Relaxed structures: Ga4Al3As7

In Ga4Al3As7, every As atom was replaced by N, P or Sb. Each began in the structure of Ga4Al3As7, and the atoms and the lattice relaxed within its symmetry.

Ga4Al3As7 (R3m), relaxed in r2SCAN:
{"group": "R3m", "cell": {"a": 4.011, "c": 68.743}, "sites": [["Al", "3a", 0, 0, 0.1428], ["Al", "3a", 0, 0, 0.5716], ["Al", "3a", 0, 0, 0.8572], ["As", "3a", 0, 0, 0.1071], ["As", "3a", 0, 0, 0.25], ["As", "3a", 0, 0, 0.3928], ["As", "3a", 0, 0, 0.5358], ["As", "3a", 0, 0, 0.6786], ["As", "3a", 0, 0, 0.8214], ["As", "3a", 0, 0, 0.9643], ["Ga", "3a", 0, 0, 0], ["Ga", "3a", 0, 0, 0.2858], ["Ga", "3a", 0, 0, 0.4284], ["Ga", "3a", 0, 0, 0.7143]]}

Ga4Al3As7 (R3m), relaxed in PBEsol:
{"group": "R3m", "cell": {"a": 4.008, "c": 68.662}, "sites": [["Al", "3a", 0, 0, 0.1429], ["Al", "3a", 0, 0, 0.4284], ["Al", "3a", 0, 0, 0.8572], ["As", "3a", 0, 0, 0.0356], ["As", "3a", 0, 0, 0.1787], ["As", "3a", 0, 0, 0.3214], ["As", "3a", 0, 0, 0.4642], ["As", "3a", 0, 0, 0.6072], ["As", "3a", 0, 0, 0.7499], ["As", "3a", 0, 0, 0.893], ["Ga", "3a", 0, 0, 0.2857], ["Ga", "3a", 0, 0, 0.5716], ["Ga", "3a", 0, 0, 0.7142], ["Ga", "3a", 0, 0, 0.9999]]}

Ga4Al3As7 (R3m), relaxed in HISS:
{"group": "R3m", "cell": {"a": 3.994, "c": 68.496}, "sites": [["Al", "3a", 0, 0, 0.1428], ["Al", "3a", 0, 0, 0.5716], ["Al", "3a", 0, 0, 0.8571], ["As", "3a", 0, 0, 0.107], ["As", "3a", 0, 0, 0.2501], ["As", "3a", 0, 0, 0.3927], ["As", "3a", 0, 0, 0.5358], ["As", "3a", 0, 0, 0.6786], ["As", "3a", 0, 0, 0.8214], ["As", "3a", 0, 0, 0.9644], ["Ga", "3a", 0, 0, 0.0001], ["Ga", "3a", 0, 0, 0.2859], ["Ga", "3a", 0, 0, 0.4284], ["Ga", "3a", 0, 0, 0.7142]]}

Ga4Al3N7 (R3m), relaxed in r2SCAN:
{"group": "R3m", "cell": {"a": 3.142, "c": 53.901}, "sites": [["Al", "3a", 0, 0, 0.1439], ["Al", "3a", 0, 0, 0.5703], ["Al", "3a", 0, 0, 0.8571], ["Ga", "3a", 0, 0, 0.2844], ["Ga", "3a", 0, 0, 0.4298], ["Ga", "3a", 0, 0, 0.7147], ["Ga", "3a", 0, 0, 0.9996], ["N", "3a", 0, 0, 0.109], ["N", "3a", 0, 0, 0.2481], ["N", "3a", 0, 0, 0.3937], ["N", "3a", 0, 0, 0.5352], ["N", "3a", 0, 0, 0.6786], ["N", "3a", 0, 0, 0.8219], ["N", "3a", 0, 0, 0.9635]]}

Ga4Al3N7 (R3m), relaxed in PBEsol:
{"group": "R3m", "cell": {"a": 3.144, "c": 53.93}, "sites": [["Al", "3a", 0, 0, 0.1429], ["Al", "3a", 0, 0, 0.4296], ["Al", "3a", 0, 0, 0.8561], ["Ga", "3a", 0, 0, 0.0004], ["Ga", "3a", 0, 0, 0.2853], ["Ga", "3a", 0, 0, 0.5703], ["Ga", "3a", 0, 0, 0.7155], ["N", "3a", 0, 0, 0.0364], ["N", "3a", 0, 0, 0.1781], ["N", "3a", 0, 0, 0.3214], ["N", "3a", 0, 0, 0.4648], ["N", "3a", 0, 0, 0.6063], ["N", "3a", 0, 0, 0.7518], ["N", "3a", 0, 0, 0.8911]]}

Ga4Al3N7 (R3m), relaxed in HISS:
{"group": "R3m", "cell": {"a": 3.123, "c": 53.551}, "sites": [["Al", "3a", 0, 0, 0.1429], ["Al", "3a", 0, 0, 0.4296], ["Al", "3a", 0, 0, 0.8561], ["Ga", "3a", 0, 0, 0.0003], ["Ga", "3a", 0, 0, 0.2853], ["Ga", "3a", 0, 0, 0.5703], ["Ga", "3a", 0, 0, 0.7155], ["N", "3a", 0, 0, 0.0364], ["N", "3a", 0, 0, 0.1781], ["N", "3a", 0, 0, 0.3214], ["N", "3a", 0, 0, 0.4648], ["N", "3a", 0, 0, 0.6063], ["N", "3a", 0, 0, 0.7518], ["N", "3a", 0, 0, 0.8911]]}

Ga4Al3P7 (R3m), relaxed in r2SCAN:
{"group": "R3m", "cell": {"a": 3.864, "c": 66.231}, "sites": [["Al", "3a", 0, 0, 0.1427], ["Al", "3a", 0, 0, 0.5716], ["Al", "3a", 0, 0, 0.8571], ["Ga", "3a", 0, 0, 0.0001], ["Ga", "3a", 0, 0, 0.2859], ["Ga", "3a", 0, 0, 0.4283], ["Ga", "3a", 0, 0, 0.7142], ["P", "3a", 0, 0, 0.1069], ["P", "3a", 0, 0, 0.2502], ["P", "3a", 0, 0, 0.3927], ["P", "3a", 0, 0, 0.5358], ["P", "3a", 0, 0, 0.6786], ["P", "3a", 0, 0, 0.8213], ["P", "3a", 0, 0, 0.9645]]}

Ga4Al3P7 (R3m), relaxed in PBEsol:
{"group": "R3m", "cell": {"a": 3.856, "c": 66.098}, "sites": [["Al", "3a", 0, 0, 0.1429], ["Al", "3a", 0, 0, 0.4283], ["Al", "3a", 0, 0, 0.8574], ["Ga", "3a", 0, 0, 0.2858], ["Ga", "3a", 0, 0, 0.5717], ["Ga", "3a", 0, 0, 0.714], ["Ga", "3a", 0, 0, 0.9999], ["P", "3a", 0, 0, 0.0355], ["P", "3a", 0, 0, 0.1787], ["P", "3a", 0, 0, 0.3214], ["P", "3a", 0, 0, 0.4642], ["P", "3a", 0, 0, 0.6073], ["P", "3a", 0, 0, 0.7497], ["P", "3a", 0, 0, 0.8932]]}

Ga4Al3P7 (R3m), relaxed in HISS:
{"group": "R3m", "cell": {"a": 3.847, "c": 65.995}, "sites": [["Al", "3a", 0, 0, 0.1429], ["Al", "3a", 0, 0, 0.4284], ["Al", "3a", 0, 0, 0.8574], ["Ga", "3a", 0, 0, 0.2858], ["Ga", "3a", 0, 0, 0.5717], ["Ga", "3a", 0, 0, 0.714], ["Ga", "3a", 0, 0, 0.9999], ["P", "3a", 0, 0, 0.0355], ["P", "3a", 0, 0, 0.1787], ["P", "3a", 0, 0, 0.3214], ["P", "3a", 0, 0, 0.4642], ["P", "3a", 0, 0, 0.6073], ["P", "3a", 0, 0, 0.7498], ["P", "3a", 0, 0, 0.8931]]}

Ga4Al3Sb7 (R3m), relaxed in r2SCAN:
{"group": "R3m", "cell": {"a": 4.351, "c": 74.562}, "sites": [["Al", "3a", 0, 0, 0.1426], ["Al", "3a", 0, 0, 0.5718], ["Al", "3a", 0, 0, 0.8571], ["Ga", "3a", 0, 0, 0.0001], ["Ga", "3a", 0, 0, 0.2861], ["Ga", "3a", 0, 0, 0.4282], ["Ga", "3a", 0, 0, 0.7142], ["Sb", "3a", 0, 0, 0.1067], ["Sb", "3a", 0, 0, 0.2504], ["Sb", "3a", 0, 0, 0.3926], ["Sb", "3a", 0, 0, 0.5359], ["Sb", "3a", 0, 0, 0.6786], ["Sb", "3a", 0, 0, 0.8213], ["Sb", "3a", 0, 0, 0.9645]]}

Ga4Al3Sb7 (R3m), relaxed in PBEsol:
{"group": "R3m", "cell": {"a": 4.337, "c": 74.287}, "sites": [["Al", "3a", 0, 0, 0.1429], ["Al", "3a", 0, 0, 0.4282], ["Al", "3a", 0, 0, 0.8575], ["Ga", "3a", 0, 0, 0.2858], ["Ga", "3a", 0, 0, 0.5718], ["Ga", "3a", 0, 0, 0.7139], ["Ga", "3a", 0, 0, 0.9999], ["Sb", "3a", 0, 0, 0.0355], ["Sb", "3a", 0, 0, 0.1788], ["Sb", "3a", 0, 0, 0.3214], ["Sb", "3a", 0, 0, 0.4641], ["Sb", "3a", 0, 0, 0.6074], ["Sb", "3a", 0, 0, 0.7496], ["Sb", "3a", 0, 0, 0.8933]]}

Ga4Al3Sb7 (R3m), relaxed in HISS:
{"group": "R3m", "cell": {"a": 4.325, "c": 74.199}, "sites": [["Al", "3a", 0, 0, 0.1429], ["Al", "3a", 0, 0, 0.4282], ["Al", "3a", 0, 0, 0.8575], ["Ga", "3a", 0, 0, 0.2858], ["Ga", "3a", 0, 0, 0.5719], ["Ga", "3a", 0, 0, 0.7139], ["Ga", "3a", 0, 0, 0.9999], ["Sb", "3a", 0, 0, 0.0355], ["Sb", "3a", 0, 0, 0.1787], ["Sb", "3a", 0, 0, 0.3214], ["Sb", "3a", 0, 0, 0.4641], ["Sb", "3a", 0, 0, 0.6074], ["Sb", "3a", 0, 0, 0.7495], ["Sb", "3a", 0, 0, 0.8933]]}

Ga4Al3P7 (R3m), held on the lattice of Ga4Al3As7, relaxed in r2SCAN:
{"group": "R3m", "cell": {"a": 4.011, "c": 68.743}, "sites": [["Al", "3a", 0, 0, 0.1428], ["Al", "3a", 0, 0, 0.5715], ["Al", "3a", 0, 0, 0.8571], ["Ga", "3a", 0, 0, 0], ["Ga", "3a", 0, 0, 0.2858], ["Ga", "3a", 0, 0, 0.4284], ["Ga", "3a", 0, 0, 0.7143], ["P", "3a", 0, 0, 0.1071], ["P", "3a", 0, 0, 0.25], ["P", "3a", 0, 0, 0.3928], ["P", "3a", 0, 0, 0.5357], ["P", "3a", 0, 0, 0.6786], ["P", "3a", 0, 0, 0.8214], ["P", "3a", 0, 0, 0.9644]]}

Ga4Al3P7 (R3m), held on the lattice of Ga4Al3As7, relaxed in PBEsol:
{"group": "R3m", "cell": {"a": 4.008, "c": 68.662}, "sites": [["Al", "3a", 0, 0, 0.1429], ["Al", "3a", 0, 0, 0.4284], ["Al", "3a", 0, 0, 0.8573], ["Ga", "3a", 0, 0, 0.2857], ["Ga", "3a", 0, 0, 0.5716], ["Ga", "3a", 0, 0, 0.7141], ["Ga", "3a", 0, 0, 0.9999], ["P", "3a", 0, 0, 0.0356], ["P", "3a", 0, 0, 0.1787], ["P", "3a", 0, 0, 0.3214], ["P", "3a", 0, 0, 0.4642], ["P", "3a", 0, 0, 0.6072], ["P", "3a", 0, 0, 0.7499], ["P", "3a", 0, 0, 0.893]]}

Ga4Al3P7 (R3m), held on the lattice of Ga4Al3As7, relaxed in HISS:
{"group": "R3m", "cell": {"a": 3.994, "c": 68.496}, "sites": [["Al", "3a", 0, 0, 0.1429], ["Al", "3a", 0, 0, 0.4284], ["Al", "3a", 0, 0, 0.8573], ["Ga", "3a", 0, 0, 0.2858], ["Ga", "3a", 0, 0, 0.5716], ["Ga", "3a", 0, 0, 0.7141], ["Ga", "3a", 0, 0, 0.9999], ["P", "3a", 0, 0, 0.0356], ["P", "3a", 0, 0, 0.1787], ["P", "3a", 0, 0, 0.3214], ["P", "3a", 0, 0, 0.4642], ["P", "3a", 0, 0, 0.6073], ["P", "3a", 0, 0, 0.7498], ["P", "3a", 0, 0, 0.893]]}
